Orthorhombic Ti2CoPd from first principles

This crystal was modelled from TiPd (Pmma) by making a 1 + 1 superlattice of Pd and Co (010) planes.

How was it computed?
PBEsol: plane-wave DFT (Quantum ESPRESSO), gave the structure
MACE-MPA-0: machine-learned potential, relaxed for itself
r2SCAN: meta-GGA DFT (VASP), relaxed for itself
mTASK: meta-GGA DFT (VASP), at the PBEsol geometry

Computing times, on virtual CPUs of a shared Intel Xeon server
Method | k-points | One run
PBEsol (Quantum ESPRESSO) | 8×8×7 | 3.4 min on 8 CPUs
r2SCAN (VASP) | 8×8×7 | not given
mTASK (VASP) | 8×8×7 | not given
MACE-MPA-0 | n/a | under 1 s on 1 CPU
One run is the wall time to compute the 8-atom cell from scratch, at fixed geometry with those k-points, plus any analysis of its bands, orbitals and charges, which differs between methods.

A machine-learned potential finds that this structure, once disturbed, distorts and gains at least 9 meV per atom. The properties listed below are for a state with no moment on Co. mTASK is a more strongly nonlocal form of the meta-GGA TASK, made for the gaps of low-dimensional materials. The density of states is a broadened average over interpolated bands, and can be 20% or more from the value at the Fermi level itself.

Where are the atoms?
{"space_group": "Pmma (No. 51)", "abc_angstrom": [4.284, 5.636, 4.617], "angles": [90, 90, 90], "sites": [["Ti", "4k", 0.75, 0.2292, 0.222], ["Co", "2e", 0.25, 0, 0.3171], ["Pd", "2f", 0.25, 0.5, 0.2902]]}

What does the calculation predict?
Property | Method and value
Formation energy (eV/atom) | PBEsol gives −0.451, MACE-MPA-0 gives −0.442, r2SCAN gives −0.395
Volume per atom (Å³) | PBEsol gives 13.94, MACE-MPA-0 gives 14.53, r2SCAN gives 14.27
Density of states within 0.4 eV of E_F (states/eV per atom) | PBEsol gives 1.05, r2SCAN gives 0.94, mTASK gives 0.81

It has no band gap in PBEsol, and the states at the Fermi level are mainly Ti d and Co d. The force field EAM has no result, as it relaxes the crystal to another structure.

What is known of its stability?
At 0 K, MACE-MPA-0 finds it unstable against strain.